Relaxed structures: RbNaH2O2

One point defect at a time was put into RbNaH2O2: O vacancy (5-fold site); O vacancy (6-fold site). The perfect cell has 36 atoms. Its lattice was held, and the atoms relaxed.

A neutral O vacancy (6-fold site) in RbNaH2O2 (Pm), 36-atom cell, relaxed in PBEsol (Quantum ESPRESSO):
35
Lattice="0 8.0537 0 6.1555 -4.0268 -5.6023 -6.4621 4.0268 -5.5703" pbc="T T T"
Rb 0.588 2.031 -9.926
O -1.544 4.027 -9.855
Rb 0.588 6.023 -9.926
O -1.524 8.054 -9.876
H -1.268 4.027 -8.913
H -1.269 8.054 -8.928
H 3.084 -1.87 -7.715
H 3.084 1.87 -7.715
H -1.206 2.022 -7.734
H -1.206 6.032 -7.734
O 3.824 -2.025 -7.09
O -0.45 2.015 -7.108
O 3.824 2.025 -7.09
O -0.45 6.039 -7.108
O -4.689 6.062 -7.114
O -4.689 10.045 -7.114
Na -3.833 4.027 -6.601
Na 0.376 0 -6.484
Na 4.656 0 -6.486
Na 0.391 4.027 -6.475
Na 4.635 4.027 -6.488
Na -3.791 8.054 -6.489
Rb 2.858 2.016 -4.361
H -3.455 4.027 -4.45
Rb 2.858 6.037 -4.361
O 0.708 0 -4.322
Rb -1.344 2.017 -4.295
O 0.706 4.027 -4.299
Rb -1.344 6.037 -4.295
O -3.498 8.054 -4.317
H 0.95 0 -3.371
H 0.996 4.027 -3.362
H -3.245 8.054 -3.369
H 1.025 2.071 -2.18
H 1.025 5.983 -2.18
